Computed properties of AgInGa (Ima2)

This crystal was derived from AgInSn (Ima2) by replacing Sn by Ga.

How was it computed?
PBEsol: plane-wave DFT (our DFT code), gave the structure
PET-OMAD-S: machine-learned potential, relaxed for itself

Computing times, on virtual CPUs of a shared AMD EPYC server
Method | k-points | One run
PBEsol (our DFT code) | 9×9×9 | 79 s on 1 CPU
r2SCAN (our DFT code) | 9×9×9 | 2 min on 1 CPU
rMGGAC (VASP) | 9×9×9 | not given
HSE06 (our DFT code) | 7×7×7 | 3 min on 6 CPUs
PET-OMAD-S | n/a | under 1 s on 1 CPU
One run is the wall time to compute the 6-atom cell from scratch, at fixed geometry with those k-points, plus any analysis of its bands, orbitals and charges, which differs between methods.

The plasma energy is the unscreened one, from the bands' slopes on the Fermi surface, which was sampled on a fine grid of its own, and not on the k-mesh. It is not the plasmon's energy, which is shifted by transitions between bands. Among metals that have been measured, Drude fits to optical data mostly come within 10% of such values for simple and noble metals. They are up to about 40% lower for transition metals and their compounds, and lower still for strongly correlated ones. The mean over directions is a root mean square. The resistivity is only the part that phonons cause in a perfect, ordered crystal, by the Boltzmann equation with harmonic phonons and no thermal expansion. In tests, half of 74 compounds measured 1.1 to 2 times r2SCAN's value, or 1.2 to 2.1 times PBEsol's, in part from their defects. A quarter measured more, carbides often several times as much, and a few about a third less than was computed. The mean over directions is the inverse of the mean conductivity, and is near a polycrystal's value.

Where are the atoms?
The crystal is orthorhombic (Ima2). Its primitive cell in fractional coordinates:
a, b, c = 5.395, 5.395, 5.395 Å; α, β, γ = 119.09°, 103.91°, 105.86°
Ag 0.0163 0.0163 0
Ag 0.0163 0.5163 0.5
In 0.7819 0.3926 0.8893
In 0.5032 0.8926 0.1107
Ga 0.5146 0.595 0.4197
Ga 0.1753 0.095 0.5803

What is known of its stability?
At 0 K, PBEsol finds no imaginary vibration in a supercell of 48 atoms.

What does the calculation predict?
Property | PBEsol | PET-OMAD-S
Formation energy (eV/atom) | −0.015 | −0.004
Volume per atom (Å³) | 19.71 | 19.70
Resistivity from phonons at 300 K (mean over directions), in μΩ cm | 16.3 | n/a
Drude plasma energy (mean over directions), in eV | 7.62 | n/a

It has no band gap in PBEsol. It has none in HSE06 either.